Relaxed structures: BaZrSiO5

One point defect at a time was put into BaZrSiO5: O vacancy (site 3 of 3); Zr vacancy; Ba-on-Zr antisite. The perfect cell has 32 atoms. Its lattice was held, and the atoms relaxed.

BaZrSiO5 (C2/c), relaxed in r2SCAN:
{"group": "C2/c", "cell": {"a": 7.048, "b": 9.433, "c": 7.565, "beta": 113.76}, "sites": [["Ba", "4e", 0, 0.335, 0.75], ["O", "4e", 0, 0.0684, 0.75], ["O", "8f", 0.0854, 0.2103, 0.1199], ["O", "8f", 0.1847, 0.4172, 0.3939], ["Si", "4e", 0, 0.3121, 0.25], ["Zr", "4a", 0, 0, 0]]}

BaZrSiO5 (C2/c), relaxed in r2SCAN+D3(BJ):
{"group": "C2/c", "cell": {"a": 7.02, "b": 9.416, "c": 7.535, "beta": 113.69}, "sites": [["Ba", "4e", 0, 0.3355, 0.75], ["O", "4e", 0, 0.0692, 0.75], ["O", "8f", 0.0864, 0.2102, 0.1201], ["O", "8f", 0.1845, 0.417, 0.3954], ["Si", "4e", 0, 0.312, 0.25], ["Zr", "4a", 0, 0, 0]]}

A neutral O vacancy (site 3 of 3) in BaZrSiO5 (C2/c), 32-atom cell, relaxed in r2SCAN:
31
Lattice="-7.048 0 -0.0153 0.4604 -4.7163 6.9245 0.4604 4.7163 6.9245" pbc="T T T"
O -1.087 -0.572 1.634
Zr -1.344 0.104 3.503
O -1.306 -1.906 4.231
O -6.609 0.758 4.176
O -4.798 2.702 4.284
Si -2.289 -2.907 5.122
O -2.385 0.633 5.097
Si -5.778 1.771 5.208
Ba -5.84 -1.628 5.263
Ba -2.345 3.196 5.265
O -3.295 -1.985 6.049
O -1.386 -3.87 6.1
O 0.216 2.699 6.083
O -4.978 0.736 6.194
Zr -3.074 0.011 6.914
Zr -6.57 4.691 6.934
O -1.129 -0.784 7.622
O -2.918 1.945 7.732
O -4.807 3.893 7.737
O -6.317 -2.757 7.792
Ba -3.706 -3.213 8.586
O -3.798 -0.708 8.629
Si -0.271 -1.745 8.654
Ba -0.377 1.587 8.685
Si -3.827 2.958 8.783
O -1.258 -2.667 9.603
O 0.579 -0.739 9.635
O -4.917 1.902 9.555
Zr -4.594 -0.005 10.342
O -2.659 0.802 11.041
O -5.265 0.577 12.155

A neutral O vacancy (site 3 of 3) in BaZrSiO5 (C2/c), 32-atom cell, relaxed in PBEsol:
31
Lattice="-7.0248 0 -0.0104 0.4542 -4.693 6.9046 0.4542 4.693 6.9046" pbc="T T T"
Zr -7.007 -0.018 0.02
O -1.093 -0.579 1.626
Zr -1.353 0.089 3.491
O -1.295 -1.907 4.211
O -6.601 0.742 4.169
O -4.775 2.69 4.27
Si -2.285 -2.905 5.113
O -2.411 0.622 5.067
Ba -5.811 -1.621 5.241
Si -5.761 1.76 5.202
Ba -2.323 3.165 5.231
O -3.295 -1.98 6.045
O -1.386 -3.876 6.095
O 0.206 2.69 6.079
O -4.969 0.716 6.195
Zr -3.064 0.016 6.9
O -1.141 -0.758 7.6
O -2.893 1.943 7.7
O -4.791 3.898 7.726
O -6.295 -2.736 7.764
Ba -3.702 -3.183 8.563
Si -0.279 -1.729 8.631
O -3.81 -0.709 8.599
Ba -0.356 1.586 8.646
Si -3.795 2.959 8.771
O -4.901 1.903 9.544
O -1.273 -2.657 9.581
O 0.566 -0.718 9.62
Zr -4.582 -0.003 10.32
O -2.665 0.773 11.01
O -5.271 0.584 12.12

A neutral O vacancy (site 3 of 3) in BaZrSiO5 (C2/c), 32-atom cell, relaxed in r2SCAN+D3(BJ):
31
Lattice="-7.0197 0 -0.0199 0.4631 -4.7082 6.9017 0.4631 4.7082 6.9017" pbc="T T T"
O -1.114 -0.57 1.613
Zr -1.344 0.103 3.482
O -6.578 0.754 4.147
O -1.291 -1.9 4.205
O -4.77 2.693 4.262
Si -2.273 -2.901 5.092
O -2.384 0.635 5.072
Si -5.753 1.766 5.182
Ba -5.825 -1.622 5.255
Ba -2.334 3.194 5.253
O -3.279 -1.983 6.019
O -1.366 -3.856 6.072
O 0.213 2.698 6.056
O -4.965 0.736 6.182
Zr -3.057 0.01 6.889
Zr -6.539 4.684 6.909
O -1.112 -0.782 7.587
O -2.897 1.938 7.713
O -4.786 3.878 7.718
O -6.282 -2.754 7.775
Ba -3.681 -3.215 8.549
Si -0.265 -1.739 8.632
O -3.786 -0.717 8.592
Ba -0.355 1.585 8.642
Si -3.8 2.952 8.767
O -4.893 1.9 9.535
O -1.258 -2.655 9.576
O 0.575 -0.731 9.619
Zr -4.564 -0.007 10.307
O -2.626 0.795 10.984
O -5.206 0.579 12.126

A neutral O vacancy (site 3 of 3) in BaZrSiO5 (C2/c), 32-atom cell, relaxed in HSE06:
31
Lattice="-7.0597 0 -0.0054 0.4515 -4.6994 6.9157 0.4515 4.6994 6.9157" pbc="T T T"
O -1.041 -0.574 1.654
Zr -1.351 0.099 3.509
O -1.319 -1.907 4.241
O -6.638 0.75 4.195
O -4.822 2.698 4.286
Si -2.302 -2.905 5.135
O -2.389 0.624 5.099
Ba -5.828 -1.625 5.236
Si -5.796 1.764 5.214
Ba -2.357 3.176 5.252
O -1.405 -3.882 6.1
O -3.302 -1.98 6.063
O 0.216 2.688 6.087
O -4.98 0.724 6.179
Zr -3.088 0.012 6.912
Zr -6.592 4.676 6.931
O -1.158 -0.768 7.628
O -2.934 1.945 7.716
O -4.818 3.905 7.726
O -6.349 -2.74 7.768
Ba -3.739 -3.19 8.6
Si -0.286 -1.738 8.633
O -3.812 -0.695 8.628
Ba -0.4 1.584 8.689
Si -3.844 2.957 8.762
O -4.932 1.899 9.536
O -1.264 -2.668 9.587
O 0.576 -0.734 9.603
Zr -4.622 0 10.331
O -2.7 0.794 11.056
O -5.328 0.573 12.128

A neutral Zr vacancy in BaZrSiO5 (C2/c), 32-atom cell, spin-polarized, relaxed in r2SCAN:
{"group": "P-1", "cell": {"a": 7.048, "b": 8.391, "c": 8.391, "alpha": 68.4, "beta": 86.75, "gamma": 86.75}, "sites": [["Ba", "2i", 0.0518, 0.6992, 0.1177], ["Ba", "2i", 0.3804, 0.7481, 0.4572], ["O", "2i", 0.0224, 0.8226, 0.367], ["O", "2i", 0.0353, 0.8407, 0.751], ["O", "2i", 0.0847, 0.3786, 0.3978], ["O", "2i", 0.2423, 0.4062, 0.9946], ["O", "2i", 0.2454, 0.0269, 0.8602], ["O", "2i", 0.2883, 0.438, 0.6689], ["O", "2i", 0.2908, 0.0597, 0.5217], ["O", "2i", 0.3458, 0.0399, 0.1935], ["O", "2i", 0.4458, 0.7329, 0.1183], ["O", "2i", 0.4775, 0.3889, 0.2332], ["Si", "2i", 0.1463, 0.0231, 0.6895], ["Si", "2i", 0.4006, 0.4327, 0.832], ["Zr", "1d", 0.5, 0, 0], ["Zr", "2i", 0.2477, 0.2304, 0.2574]]}

A neutral Zr vacancy in BaZrSiO5 (C2/c), 32-atom cell, spin-polarized, relaxed in PBEsol:
{"group": "P-1", "cell": {"a": 7.025, "b": 8.361, "c": 8.361, "alpha": 68.29, "beta": 86.82, "gamma": 86.82}, "sites": [["Ba", "2i", 0.061, 0.7012, 0.1067], ["Ba", "2i", 0.3552, 0.7598, 0.4642], ["O", "2i", 0.0156, 0.8068, 0.3647], ["O", "2i", 0.0335, 0.8514, 0.7433], ["O", "2i", 0.0769, 0.3999, 0.3679], ["O", "2i", 0.2369, 0.4131, 0.0025], ["O", "2i", 0.2451, 0.0228, 0.868], ["O", "2i", 0.2587, 0.4445, 0.6788], ["O", "2i", 0.2946, 0.0688, 0.5228], ["O", "2i", 0.3468, 0.0449, 0.193], ["O", "2i", 0.4583, 0.7286, 0.1306], ["O", "2i", 0.4882, 0.3832, 0.2345], ["Si", "2i", 0.1451, 0.0335, 0.6905], ["Si", "2i", 0.3903, 0.4385, 0.8368], ["Zr", "1d", 0.5, 0, 0], ["Zr", "2i", 0.2426, 0.2348, 0.2635]]}

A neutral Zr vacancy in BaZrSiO5 (C2/c), 32-atom cell, spin-polarized, relaxed in r2SCAN+D3(BJ):
{"group": "P-1", "cell": {"a": 7.02, "b": 8.367, "c": 8.367, "alpha": 68.48, "beta": 86.69, "gamma": 86.69}, "sites": [["Ba", "2i", 0.0538, 0.6996, 0.1161], ["Ba", "2i", 0.3797, 0.7478, 0.4571], ["O", "2i", 0.0226, 0.8225, 0.3667], ["O", "2i", 0.037, 0.8398, 0.7494], ["O", "2i", 0.0852, 0.3804, 0.3996], ["O", "2i", 0.2402, 0.4081, 0.9956], ["O", "2i", 0.2447, 0.0263, 0.8612], ["O", "2i", 0.2856, 0.4381, 0.6696], ["O", "2i", 0.2924, 0.0605, 0.5218], ["O", "2i", 0.3441, 0.0398, 0.1935], ["O", "2i", 0.447, 0.7323, 0.1178], ["O", "2i", 0.4792, 0.3879, 0.2329], ["Si", "2i", 0.1466, 0.0231, 0.6895], ["Si", "2i", 0.3987, 0.4335, 0.8327], ["Zr", "1d", 0.5, 0, 0], ["Zr", "2i", 0.2471, 0.2308, 0.2583]]}

A neutral Ba-on-Zr antisite in BaZrSiO5 (C2/c), 32-atom cell, spin-polarized, relaxed in r2SCAN:
{"group": "P-1", "cell": {"a": 7.048, "b": 8.391, "c": 8.391, "alpha": 68.4, "beta": 86.75, "gamma": 86.75}, "sites": [["Ba", "1g", 0, 0.5, 0.5], ["Ba", "2i", 0.118, 0.6936, 0.0284], ["Ba", "2i", 0.3847, 0.7706, 0.4571], ["O", "2i", 0.006, 0.3838, 0.2498], ["O", "2i", 0.0063, 0.8926, 0.7229], ["O", "2i", 0.048, 0.7999, 0.3015], ["O", "2i", 0.2461, 0.0209, 0.8702], ["O", "2i", 0.255, 0.3861, 0.9745], ["O", "2i", 0.2614, 0.1205, 0.5227], ["O", "2i", 0.3253, 0.4341, 0.6326], ["O", "2i", 0.3805, 0.0518, 0.2024], ["O", "2i", 0.4384, 0.7428, 0.137], ["O", "2i", 0.4718, 0.4053, 0.2297], ["Si", "2i", 0.1244, 0.0664, 0.6988], ["Si", "2i", 0.4064, 0.4192, 0.812], ["Zr", "1d", 0.5, 0, 0], ["Zr", "2i", 0.2548, 0.2418, 0.2487]]}

A neutral Ba-on-Zr antisite in BaZrSiO5 (C2/c), 32-atom cell, spin-polarized, relaxed in PBEsol:
{"group": "P-1", "cell": {"a": 7.025, "b": 8.361, "c": 8.361, "alpha": 68.29, "beta": 86.82, "gamma": 86.82}, "sites": [["Ba", "1g", 0, 0.5, 0.5], ["Ba", "2i", 0.1204, 0.6904, 0.0238], ["Ba", "2i", 0.3885, 0.7687, 0.4531], ["O", "2i", 0.0021, 0.896, 0.7227], ["O", "2i", 0.0156, 0.3885, 0.2509], ["O", "2i", 0.0489, 0.7983, 0.3017], ["O", "2i", 0.2469, 0.0202, 0.8719], ["O", "2i", 0.2515, 0.3862, 0.9749], ["O", "2i", 0.2652, 0.1202, 0.5225], ["O", "2i", 0.3255, 0.4332, 0.6297], ["O", "2i", 0.3781, 0.0494, 0.2021], ["O", "2i", 0.437, 0.7411, 0.1367], ["O", "2i", 0.4792, 0.4, 0.2298], ["Si", "2i", 0.1266, 0.0674, 0.6984], ["Si", "2i", 0.404, 0.4203, 0.8116], ["Zr", "1d", 0.5, 0, 0], ["Zr", "2i", 0.256, 0.2428, 0.2491]]}

A neutral Ba-on-Zr antisite in BaZrSiO5 (C2/c), 32-atom cell, spin-polarized, relaxed in r2SCAN+D3(BJ):
{"group": "P-1", "cell": {"a": 7.02, "b": 8.367, "c": 8.367, "alpha": 68.48, "beta": 86.69, "gamma": 86.69}, "sites": [["Ba", "1g", 0, 0.5, 0.5], ["Ba", "2i", 0.1188, 0.6932, 0.0281], ["Ba", "2i", 0.3822, 0.7715, 0.4591], ["O", "2i", 0.0026, 0.3826, 0.2508], ["O", "2i", 0.0059, 0.8933, 0.7225], ["O", "2i", 0.0496, 0.7993, 0.3007], ["O", "2i", 0.244, 0.0217, 0.8725], ["O", "2i", 0.2541, 0.3847, 0.9747], ["O", "2i", 0.2616, 0.121, 0.5235], ["O", "2i", 0.3257, 0.433, 0.6317], ["O", "2i", 0.384, 0.0521, 0.2043], ["O", "2i", 0.4375, 0.7433, 0.1377], ["O", "2i", 0.4721, 0.406, 0.2288], ["Si", "2i", 0.1239, 0.0671, 0.6997], ["Si", "2i", 0.4061, 0.4183, 0.8117], ["Zr", "1d", 0.5, 0, 0], ["Zr", "2i", 0.2547, 0.242, 0.2492]]}

A neutral Ba-on-Zr antisite in BaZrSiO5 (C2/c), 32-atom cell, spin-polarized, relaxed in HSE06:
{"group": "P-1", "cell": {"a": 7.06, "b": 8.373, "c": 8.373, "alpha": 68.28, "beta": 86.87, "gamma": 86.87}, "sites": [["Ba", "1g", 0, 0.5, 0.5], ["Ba", "2i", 0.1164, 0.6966, 0.0313], ["Ba", "2i", 0.3908, 0.7684, 0.454], ["O", "2i", 0.0066, 0.3867, 0.2472], ["O", "2i", 0.0111, 0.8851, 0.7258], ["O", "2i", 0.0478, 0.8002, 0.3023], ["O", "2i", 0.2479, 0.02, 0.8683], ["O", "2i", 0.2559, 0.3882, 0.9753], ["O", "2i", 0.2581, 0.1204, 0.5211], ["O", "2i", 0.3246, 0.4375, 0.6332], ["O", "2i", 0.3778, 0.0507, 0.201], ["O", "2i", 0.4401, 0.742, 0.1356], ["O", "2i", 0.4692, 0.4033, 0.2315], ["Si", "2i", 0.1213, 0.0639, 0.6986], ["Si", "2i", 0.4069, 0.4217, 0.8129], ["Zr", "1d", 0.5, 0, 0], ["Zr", "2i", 0.2544, 0.2388, 0.2485]]}
